Monoclinic Ba3Pb5Si4O16 from first principles

This crystal was built from Ba2SiO4 (Pnma) by replacing 62.5% of the Ba by Pb in an ordered pattern.

Structure relaxed by r2SCAN in the program VASP. Also run on that structure: the hybrid HSE06 (VASP).

Computing times, on virtual CPUs of a shared Intel Xeon server
Method | k-points | One run
r2SCAN (VASP) | 3×4×2 | not given
r2SCAN (GPAW) | 3×4×2 | 39 min on 8 CPUs
mBJ (VASP) | 3×4×2 | not given
SCAN+rVV10 (VASP) | 3×4×2 | not given
Hartree-Fock (VASP) | 2×2×1 | not given
HSE06 (VASP) | 2×2×1 | not given
One run is the wall time to compute the 28-atom cell from scratch, at fixed geometry with those k-points, plus any analysis of its bands, orbitals and charges, which differs between methods.

Spin-orbit coupling is left out of the properties listed below, though the crystal holds Pb.

The crystal is monoclinic (Pm). Its primitive cell in POSCAR format:
Ba3Pb5Si4O16
1.0
7.5226 0 0.0184
0 5.5887 0
0.0252 0 10.6852
O Si Ba Pb
16 4 3 5
Direct
0.7213 0.25 0.923
0.2765 0.75 0.0792
0.7514 0.75 0.4131
0.2189 0.25 0.5757
0.0031 0.25 0.0854
0.9883 0.75 0.9249
0.491 0.75 0.5965
0.5178 0.25 0.4365
0.7068 0.0023 0.1307
0.2829 0.9968 0.8712
0.7919 0.9949 0.6208
0.2313 0.0025 0.3669
0.2313 0.4975 0.3669
0.7919 0.5051 0.6208
0.2829 0.5032 0.8712
0.7068 0.4977 0.1307
0.7866 0.25 0.0694
0.2062 0.75 0.9338
0.7039 0.75 0.5637
0.3015 0.25 0.4329
0.506 0.25 0.7157
0.9952 0.75 0.219
0.0043 0.25 0.7805
0.4972 0.75 0.274
0.8135 0.25 0.4452
0.199 0.75 0.5489
0.6855 0.75 0.9502
0.3068 0.25 0.0531

Method | Band gap (eV) | Formation energy (eV/atom) | Volume per atom (Å³) | Harmonic-mean electron mass (m_e)
r2SCAN | 3.77 | −2.546 | 16.04 | 1.107
HSE06 | 4.54 | n/a | n/a | n/a

In r2SCAN the gap is nearly direct; the valence edge is mainly O p. Hartree-Fock typically makes a semiconductor's gap 5.9 eV too wide. Hartree-Fock in the program VASP disagrees on the band gap, giving 11.31 eV.

At 0 K, the machine-learned potential MACE-MPA-0 finds a vibration that is very soft or unstable.